Trigonal BaMg2Cu from first principles

BaMg2Cu was modelled from BaMg2Au (R3m) by replacing Au by Cu.

How was it computed?
Structure relaxed by r2SCAN in our DFT code. Relaxed separately: PBEsol (our DFT code).

Computing times, on virtual CPUs of a shared Intel Xeon server
Method | k-points | One run
r2SCAN (our DFT code) | 10×10×10 | 3.2 min on 1 CPU
PBEsol (our DFT code) | 10×10×10 | 1.8 min on 1 CPU
MS-PBEl (VASP) | 10×10×10 | not given
SCAN (VASP) | 10×10×10 | not given
HSE06 (our DFT code) | 8×8×8 | 92 s on 6 CPUs
One run is the wall time to compute the 4-atom cell from scratch, at fixed geometry with those k-points, plus any analysis of its bands, orbitals and charges, which differs between methods.

The plasma energy is the unscreened one, from the bands' slopes on the Fermi surface, which was sampled on a fine grid of its own, and not on the k-mesh. It is not the plasmon's energy, which is shifted by transitions between bands. Among metals that have been measured, Drude fits to optical data mostly come within 10% of such values for simple and noble metals. They are up to about 40% lower for transition metals and their compounds, and lower still for strongly correlated ones. The mean over directions is a root mean square, and can be far from the value in any one direction: here the values in the basal plane and along c differ by a factor of up to 1.6. The resistivity is only the part that phonons cause in a perfect, ordered crystal, by the Boltzmann equation with harmonic phonons and no thermal expansion. In tests, half of 74 compounds measured 1.1 to 2 times r2SCAN's value, or 1.2 to 2.1 times PBEsol's, in part from their defects. A quarter measured more, carbides often several times as much, and a few about a third less than was computed. The mean over directions is the inverse of the mean conductivity, and is near a polycrystal's value.

What does the calculation predict?
Property | r2SCAN | PBEsol
Formation energy (eV/atom) | 0.015 | 0.017
Volume per atom (Å³) | 29.60 | 28.02
Resistivity from phonons at 300 K (mean over directions), in μΩ cm | 30.1 | 30.1
Drude plasma energy (mean over directions), in eV | 4.42 | 4.41

It has no band gap in r2SCAN. It has none in HSE06 either.

What is known of its stability?
At 0 K, r2SCAN finds no imaginary vibration in a supercell of 256 atoms.

Where are the atoms?
data_BaMg2Cu
_symmetry_space_group_name_H-M 'R3m'
_symmetry_Int_Tables_number 160
_cell_length_a 4.799
_cell_length_b 4.799
_cell_length_c 17.806
_cell_angle_alpha 90
_cell_angle_beta 90
_cell_angle_gamma 120
loop_
_atom_site_label
_atom_site_fract_x
_atom_site_fract_y
_atom_site_fract_z
Mg1 0 0 0.8073
Mg2 0 0 0.5219
Ba1 0 0 0.0021
Cu1 0 0 0.1862